Relaxed structures: MgTiO3

In MgTiO3, a fraction x of the Ti atoms was replaced by Zr. Every composition used one cell of 20 atoms with 4 of these sites, and the atoms and the lattice relaxed.

Mg4ZrTi3O12 (P-1), unstable to distortion according to a learned potential, relaxed in PBEsol:
{"group": "P-1", "cell": {"a": 5.098, "b": 5.322, "c": 7.514, "alpha": 91.54, "beta": 90.3, "gamma": 90.4}, "sites": [["Mg", "2i", 0.0079, 0.4482, 0.7367], ["Mg", "2i", 0.4905, 0.9425, 0.7366], ["O", "2i", 0.1274, 0.9353, 0.2596], ["O", "2i", 0.1839, 0.6691, 0.9283], ["O", "2i", 0.187, 0.6926, 0.5636], ["O", "2i", 0.3144, 0.1926, 0.5615], ["O", "2i", 0.3382, 0.1851, 0.9262], ["O", "2i", 0.3749, 0.4387, 0.2522], ["Ti", "1b", 0, 0, 0.5], ["Ti", "1e", 0.5, 0.5, 0], ["Ti", "1h", 0.5, 0.5, 0.5], ["Zr", "1a", 0, 0, 0]]}

Mg4ZrTi3O12 (P-1), unstable to distortion according to a learned potential, relaxed in r2SCAN:
{"group": "P-1", "cell": {"a": 5.105, "b": 5.323, "c": 7.536, "alpha": 91.69, "beta": 90.3, "gamma": 90.41}, "sites": [["Mg", "2i", 0.0074, 0.4495, 0.7364], ["Mg", "2i", 0.4917, 0.9443, 0.7356], ["O", "2i", 0.1279, 0.9333, 0.2599], ["O", "2i", 0.1834, 0.668, 0.928], ["O", "2i", 0.1867, 0.6925, 0.5642], ["O", "2i", 0.315, 0.1924, 0.5616], ["O", "2i", 0.3392, 0.1844, 0.9255], ["O", "2i", 0.3733, 0.4363, 0.2525], ["Ti", "1b", 0, 0, 0.5], ["Ti", "1e", 0.5, 0.5, 0], ["Ti", "1h", 0.5, 0.5, 0.5], ["Zr", "1a", 0, 0, 0]]}

Mg2ZrTiO6 (P21/c), unstable to distortion according to a learned potential, relaxed in PBEsol:
{"group": "P2_1/c", "cell": {"a": 5.17, "b": 5.377, "c": 9.179, "beta": 124.0}, "sites": [["Mg", "4e", 0.2524, 0.0494, 0.7477], ["O", "4e", 0.1296, 0.0705, 0.2582], ["O", "4e", 0.2506, 0.6729, 0.0652], ["O", "4e", 0.4056, 0.1896, 0.0721], ["Ti", "2d", 0.5, 0, 0.5], ["Zr", "2a", 0, 0, 0]]}

Mg2ZrTiO6 (P21/c), unstable to distortion according to a learned potential, relaxed in r2SCAN:
{"group": "P2_1/c", "cell": {"a": 5.178, "b": 5.381, "c": 9.206, "beta": 123.99}, "sites": [["Mg", "4e", 0.2503, 0.0474, 0.7467], ["O", "4e", 0.1289, 0.0729, 0.2583], ["O", "4e", 0.2495, 0.6719, 0.0649], ["O", "4e", 0.4074, 0.1892, 0.0731], ["Ti", "2d", 0.5, 0, 0.5], ["Zr", "2a", 0, 0, 0]]}

Mg4Zr3TiO12 (P-1), unstable to distortion according to a learned potential, relaxed in PBEsol:
{"group": "P-1", "cell": {"a": 5.239, "b": 5.424, "c": 7.725, "alpha": 91.59, "beta": 90.02, "gamma": 90.45}, "sites": [["Mg", "2i", 0.0017, 0.5482, 0.2624], ["Mg", "2i", 0.4971, 0.9594, 0.7352], ["O", "2i", 0.1262, 0.0752, 0.741], ["O", "2i", 0.165, 0.3309, 0.0754], ["O", "2i", 0.1666, 0.3085, 0.4359], ["O", "2i", 0.3132, 0.8242, 0.4387], ["O", "2i", 0.3331, 0.8296, 0.0789], ["O", "2i", 0.3672, 0.5802, 0.7494], ["Ti", "1b", 0, 0, 0.5], ["Zr", "1a", 0, 0, 0], ["Zr", "1e", 0.5, 0.5, 0], ["Zr", "1h", 0.5, 0.5, 0.5]]}

Mg4Zr3TiO12 (P-1), unstable to distortion according to a learned potential, relaxed in r2SCAN:
{"group": "P-1", "cell": {"a": 5.251, "b": 5.428, "c": 7.752, "alpha": 91.76, "beta": 90.04, "gamma": 90.47}, "sites": [["Mg", "2i", 0.0002, 0.5458, 0.263], ["Mg", "2i", 0.4959, 0.9615, 0.7343], ["O", "2i", 0.1275, 0.0779, 0.7408], ["O", "2i", 0.1641, 0.332, 0.076], ["O", "2i", 0.1655, 0.3089, 0.4357], ["O", "2i", 0.3138, 0.8249, 0.4387], ["O", "2i", 0.334, 0.8307, 0.0796], ["O", "2i", 0.3668, 0.5824, 0.7493], ["Ti", "1b", 0, 0, 0.5], ["Zr", "1a", 0, 0, 0], ["Zr", "1e", 0.5, 0.5, 0], ["Zr", "1h", 0.5, 0.5, 0.5]]}

MgZrO3 (Pnma), relaxed in HSE06:
{"group": "Pnma", "cell": {"a": 5.466, "b": 7.831, "c": 5.319}, "sites": [["Mg", "4c", 0.0358, 0.25, 0.5045], ["O", "4c", 0.0853, 0.75, 0.1319], ["O", "8d", 0.1734, 0.5709, 0.6684], ["Zr", "4a", 0, 0, 0]]}

MgZrO3 (Pnma), relaxed in r2SCAN:
{"group": "Pnma", "cell": {"a": 5.48, "b": 7.849, "c": 5.328}, "sites": [["Mg", "4c", 0.0369, 0.25, 0.5048], ["O", "4c", 0.0864, 0.75, 0.1329], ["O", "8d", 0.1727, 0.5715, 0.6676], ["Zr", "4a", 0, 0, 0]]}
